Relaxed structures: GaNbO4

Films of GaNbO4 with (110) faces were cut to different thicknesses. Each has the bulk's composition, and bare surfaces. Indices refer to the conventional cell of the ordered crystal (I41md). On the tetragonal axes of the simpler crystal in which Ga and Nb aren't told apart, (110) is of the type {100}. The in-plane lattice was held at the bulk's, and all atoms relaxed.

GaNbO4 (I41md), relaxed in HSE06:
{"group": "I4_1md", "cell": {"a": 6.558, "c": 6.03}, "sites": [["Ga", "4a", 0, 0, 0.7513], ["Nb", "4a", 0, 0, 0.2414], ["O", "8b", 0, 0.1958, 0.5048], ["O", "8b", 0, 0.1998, 0.0121]]}

The (110) surface of GaNbO4 (I41md), 4.6 Å film, relaxed in HSE06:
12
Lattice="5.5312 0.0007 0 -2.2437 5.0557 0 0 0 17.1937" pbc="T T F"
O 2.035 0.461 6.461
O 3.898 2.787 6.477
Nb -0.519 3.967 7.358
Ga 3.378 1.33 7.567
O 1.334 4.49 8.124
O -0.35 2 8.384
O -1.472 4.528 8.809
O 2.456 1.962 9.07
Ga 2.256 3.858 9.627
Nb 0.603 1.439 9.836
O 5.02 0.259 10.717
O 0.913 2.989 10.732

The (110) surface of GaNbO4 (I41md), 4.6 Å film, relaxed in PBEsol:
12
Lattice="5.5403 0.0003 0 -2.2477 5.0639 0 0 0 17.1937" pbc="T T F"
O 2.035 0.474 6.459
O 3.884 2.799 6.476
Nb -0.52 3.974 7.359
Ga 3.387 1.328 7.57
O 1.348 4.482 8.106
O -0.344 2.001 8.363
O -1.468 4.533 8.831
O 2.472 1.95 9.087
Ga 2.263 3.86 9.624
Nb 0.603 1.442 9.835
O 5.008 0.267 10.717
O 0.911 3.006 10.734

The (110) surface of GaNbO4 (I41md), 4.6 Å film, relaxed in r2SCAN:
12
Lattice="5.5413 0.0046 0 -2.2442 5.0665 0 0 0 17.1937" pbc="T T F"
O 2.025 0.486 6.478
O 3.88 2.807 6.481
Nb -0.516 3.975 7.358
Ga 3.393 1.333 7.573
O 1.357 4.497 8.111
O -0.335 1.98 8.352
O -1.457 4.513 8.842
O 2.479 1.964 9.083
Ga 2.271 3.866 9.62
Nb 0.606 1.442 9.836
O 5.002 0.274 10.712
O 0.903 3.019 10.716

The (110) surface of GaNbO4 (I41md), 4.6 Å film, relaxed in r2SCAN+rVV10:
12
Lattice="5.5283 0.0087 0 -2.2352 5.0564 0 0 0 17.1937" pbc="T T F"
O 2.008 0.496 6.491
O 3.858 2.814 6.489
Nb -0.512 3.968 7.361
Ga 3.389 1.332 7.576
O 1.368 4.485 8.099
O -0.32 1.966 8.334
O -1.437 4.494 8.86
O 2.486 1.957 9.094
Ga 2.271 3.86 9.617
Nb 0.606 1.439 9.832
O 4.976 0.286 10.704
O 0.89 3.024 10.702

The (110) surface of GaNbO4 (I41md), 7.0 Å film, relaxed in HSE06:
18
Lattice="5.5312 0.0007 0 -2.2437 5.0557 0 0 0 19.5162" pbc="T T F"
O 2.277 0.276 6.464
O 3.978 2.782 6.492
Nb -0.414 3.858 7.431
Ga 3.614 1.181 7.529
O -0.235 1.837 8.27
O 1.435 4.388 8.266
O 2.484 1.92 8.893
O -1.42 4.513 8.871
Nb 0.91 1.4 9.758
Ga 2.481 3.816 9.758
O 4.701 0.534 10.646
O 0.747 3.049 10.624
O 1.774 0.531 11.246
O 3.428 3.092 11.25
Ga -0.387 3.782 11.987
Nb 3.694 1.187 12.085
O 0.929 4.764 13.024
O -0.672 2.193 13.052

The (110) surface of GaNbO4 (I41md), 7.0 Å film, relaxed in PBEsol:
18
Lattice="5.5403 0.0003 0 -2.2477 5.0639 0 0 0 19.5162" pbc="T T F"
O 2.291 0.275 6.456
O 3.963 2.793 6.496
Nb -0.413 3.86 7.437
Ga 3.63 1.174 7.524
O -0.214 1.826 8.238
O 1.453 4.378 8.256
O 2.51 1.909 8.9
O -1.409 4.52 8.891
Nb 0.916 1.409 9.758
Ga 2.486 3.823 9.758
O 4.702 0.546 10.625
O 0.726 3.068 10.616
O 1.756 0.545 11.278
O 3.412 3.104 11.26
Ga -0.4 3.794 11.993
Nb 3.696 1.188 12.08
O 0.945 4.755 13.02
O -0.678 2.205 13.06

The (110) surface of GaNbO4 (I41md), 7.0 Å film, relaxed in r2SCAN:
18
Lattice="5.5413 0.0046 0 -2.2442 5.0665 0 0 0 19.5162" pbc="T T F"
O 2.274 0.295 6.466
O 3.964 2.795 6.494
Nb -0.414 3.866 7.427
Ga 3.623 1.184 7.529
O -0.225 1.825 8.249
O 1.452 4.398 8.259
O 2.508 1.926 8.901
O -1.411 4.512 8.887
Nb 0.915 1.407 9.758
Ga 2.489 3.828 9.758
O 4.697 0.541 10.629
O 0.743 3.074 10.615
O 1.759 0.535 11.268
O 3.43 3.112 11.257
Ga -0.388 3.792 11.987
Nb 3.702 1.191 12.089
O 0.946 4.757 13.022
O -0.653 2.198 13.05

The (110) surface of GaNbO4 (I41md), 7.0 Å film, relaxed in r2SCAN+rVV10:
18
Lattice="5.5283 0.0087 0 -2.2352 5.0564 0 0 0 19.5162" pbc="T T F"
O 2.258 0.304 6.475
O 3.941 2.8 6.505
Nb -0.41 3.859 7.431
Ga 3.617 1.184 7.532
O -0.212 1.816 8.236
O 1.46 4.387 8.252
O 2.514 1.921 8.914
O -1.396 4.498 8.902
Nb 0.913 1.404 9.758
Ga 2.485 3.822 9.758
O 4.678 0.55 10.614
O 0.736 3.077 10.602
O 1.746 0.544 11.281
O 3.418 3.114 11.264
Ga -0.385 3.786 11.984
Nb 3.693 1.191 12.085
O -0.639 2.187 13.041
O 0.96 4.738 13.012

The (110) surface of GaNbO4 (I41md), 9.3 Å film, relaxed in HSE06:
24
Lattice="5.5312 0.0007 0 -2.2437 5.0557 0 0 0 21.8387" pbc="T T F"
O 2.133 0.367 6.434
O 3.916 2.788 6.473
Nb -0.494 3.927 7.383
Ga 3.463 1.272 7.537
O 1.347 4.464 8.186
O -0.307 1.959 8.336
O -1.5 4.552 8.816
O 2.372 1.966 8.917
Ga 2.382 3.828 9.653
Nb 0.706 1.419 9.818
O 4.728 0.475 10.618
O 0.806 3.054 10.705
O 3.572 3.054 11.134
O 1.962 0.474 11.22
Nb 3.471 1.419 12.02
Ga -0.384 3.828 12.186
O -0.394 1.965 12.922
O 1.266 4.552 13.022
O 2.458 1.96 13.503
O -1.419 4.463 13.653
Ga 0.697 1.271 14.301
Nb 2.272 3.928 14.456
O 4.898 0.367 15.405
O 1.151 2.787 15.366

The (110) surface of GaNbO4 (I41md), 9.3 Å film, relaxed in PBEsol:
24
Lattice="5.5403 0.0003 0 -2.2477 5.0639 0 0 0 21.8387" pbc="T T F"
O 2.149 0.374 6.428
O 3.901 2.8 6.472
Nb -0.496 3.933 7.384
Ga 3.478 1.268 7.54
O 1.359 4.454 8.179
O -0.305 1.962 8.321
O -1.496 4.567 8.827
O 2.378 1.951 8.927
Ga 2.388 3.83 9.652
Nb 0.703 1.424 9.829
O 4.718 0.477 10.608
O 0.803 3.076 10.715
O 3.573 3.076 11.123
O 1.948 0.477 11.231
Nb 3.473 1.424 12.01
Ga -0.382 3.83 12.187
O -0.393 1.95 12.912
O 1.274 4.567 13.012
O 2.465 1.962 13.518
O -1.411 4.453 13.66
Ga 0.708 1.268 14.299
Nb 2.274 3.933 14.454
O 4.92 0.374 15.411
O 1.131 2.8 15.367

The (110) surface of GaNbO4 (I41md), 9.3 Å film, relaxed in r2SCAN:
24
Lattice="5.5413 0.0046 0 -2.2442 5.0665 0 0 0 21.8387" pbc="T T F"
O 2.138 0.388 6.438
O 3.903 2.805 6.473
Nb -0.491 3.937 7.378
Ga 3.477 1.276 7.541
O 1.363 4.471 8.187
O -0.306 1.947 8.317
O -1.492 4.552 8.829
O 2.387 1.969 8.924
Ga 2.393 3.836 9.656
Nb 0.708 1.422 9.822
O 4.723 0.476 10.611
O 0.806 3.076 10.705
O 3.576 3.079 11.134
O 1.952 0.474 11.228
Nb 3.478 1.425 12.017
Ga -0.377 3.834 12.183
O -0.384 1.967 12.915
O 1.279 4.554 13.009
O 2.465 1.95 13.522
O -1.408 4.469 13.652
Ga 0.706 1.274 14.298
Nb 2.28 3.939 14.461
O 4.908 0.39 15.401
O 1.132 2.802 15.366

The (110) surface of GaNbO4 (I41md), 9.3 Å film, relaxed in r2SCAN+rVV10:
24
Lattice="5.5283 0.0087 0 -2.2352 5.0564 0 0 0 21.8387" pbc="T T F"
O 2.126 0.395 6.45
O 3.882 2.81 6.485
Nb -0.487 3.929 7.385
Ga 3.472 1.274 7.548
O 1.37 4.46 8.187
O -0.296 1.937 8.311
O -1.477 4.54 8.846
O 2.39 1.963 8.937
Ga 2.392 3.83 9.661
Nb 0.708 1.419 9.825
O 4.702 0.483 10.606
O 0.801 3.079 10.7
O 3.565 3.084 11.139
O 1.938 0.479 11.232
Nb 3.472 1.424 12.013
Ga -0.372 3.826 12.178
O -0.374 1.958 12.902
O 1.287 4.544 12.993
O 2.468 1.942 13.528
O -1.394 4.456 13.652
Ga 0.708 1.27 14.29
Nb 2.277 3.934 14.453
O 4.89 0.4 15.389
O 1.118 2.806 15.353
